Relaxed structures: Ba2SrTi3O9

One point defect at a time was put into Ba2SrTi3O9: O vacancy (site 4 of 6); Ba vacancy (site 1 of 2); Ba vacancy (site 2 of 2). The perfect cell has 30 atoms. Its lattice was held, and the atoms relaxed.

Ba2SrTi3O9 (P4mm), relaxed in PBEsol (Quantum ESPRESSO):
{"group": "P4mm", "cell": {"a": 3.94, "c": 12.008}, "sites": [["Ba", "1b", 0.5, 0.5, 0.5243], ["Ba", "1b", 0.5, 0.5, 0.8628], ["O", "1a", 0, 0, 0.188], ["O", "1a", 0, 0, 0.5154], ["O", "1a", 0, 0, 0.8533], ["O", "2c", 0, 0.5, 0.0279], ["O", "2c", 0, 0.5, 0.3473], ["O", "2c", 0, 0.5, 0.688], ["Sr", "1b", 0.5, 0.5, 0.1957], ["Ti", "1a", 0, 0, 0.0362], ["Ti", "1a", 0, 0, 0.3596], ["Ti", "1a", 0, 0, 0.6984]]}

A neutral O vacancy (site 4 of 6) in Ba2SrTi3O9 (P4mm), 30-atom cell, spin-polarized, relaxed in PBEsol (Quantum ESPRESSO):
29
Lattice="-3.9401 3.9401 0 -3.9401 -3.9401 0 3.9401 0 12.0079" pbc="T T T"
Ti 0 0 0.252
O -3.94 -1.97 0.368
O -5.91 0 0.368
Ti -3.94 0 0.424
O -1.97 0 0.368
O -3.94 1.97 0.368
Sr -1.97 -1.97 2.254
O -3.94 0 2.337
O 0 0 2.251
Sr -1.97 1.97 2.254
Ti 0 0 4.048
O -3.94 -1.996 4.266
O -5.936 0 4.266
Ti -3.94 0 4.28
O -1.944 0 4.266
O -3.94 1.996 4.266
Ba -1.97 -1.97 6.267
O -3.94 0 6.275
Ba -1.97 1.97 6.267
O 0 -1.942 8.253
Ti -3.94 0 8.259
O -1.942 0 8.253
O 1.942 0 8.253
O 0 1.942 8.253
Ti 0 0 8.505
Ba -1.97 -1.97 10.345
O -3.94 0 10.285
O 0 0 10.34
Ba -1.97 1.97 10.345

A neutral Ba vacancy (site 1 of 2) in Ba2SrTi3O9 (P4mm), 30-atom cell, spin-polarized, relaxed in PBEsol (Quantum ESPRESSO):
{"group": "I4mm", "cell": {"a": 5.572, "c": 24.016}, "sites": [["Ba", "2a", 0, 0, 0.4276], ["Ba", "2a", 0, 0, 0.762], ["Ba", "2a", 0, 0, 0.9307], ["O", "4b", 0, 0.5, 0.0937], ["O", "4b", 0, 0.5, 0.2595], ["O", "4b", 0, 0.5, 0.4265], ["O", "8c", 0.2461, 0.2461, 0.6733], ["O", "8c", 0.2463, 0.2463, 0.8449], ["O", "8c", 0.2495, 0.2495, 0.5139], ["Sr", "2a", 0, 0, 0.1018], ["Sr", "2a", 0, 0, 0.5971], ["Ti", "4b", 0, 0.5, 0.0172], ["Ti", "4b", 0, 0.5, 0.1833], ["Ti", "4b", 0, 0.5, 0.3449]]}

A neutral Ba vacancy (site 2 of 2) in Ba2SrTi3O9 (P4mm), 30-atom cell, spin-polarized, relaxed in PBEsol (Quantum ESPRESSO):
{"group": "I4mm", "cell": {"a": 5.572, "c": 24.016}, "sites": [["Ba", "2a", 0, 0, 0.2652], ["Ba", "2a", 0, 0, 0.7618], ["Ba", "2a", 0, 0, 0.9317], ["O", "4b", 0, 0.5, 0.093], ["O", "4b", 0, 0.5, 0.2558], ["O", "4b", 0, 0.5, 0.4297], ["O", "8c", 0.2458, 0.2458, 0.8444], ["O", "8c", 0.2465, 0.2465, 0.016], ["O", "8c", 0.2499, 0.2499, 0.1724], ["Sr", "2a", 0, 0, 0.0965], ["Sr", "2a", 0, 0, 0.5925], ["Ti", "4b", 0, 0.5, 0.014], ["Ti", "4b", 0, 0.5, 0.1783], ["Ti", "4b", 0, 0.5, 0.3541]]}
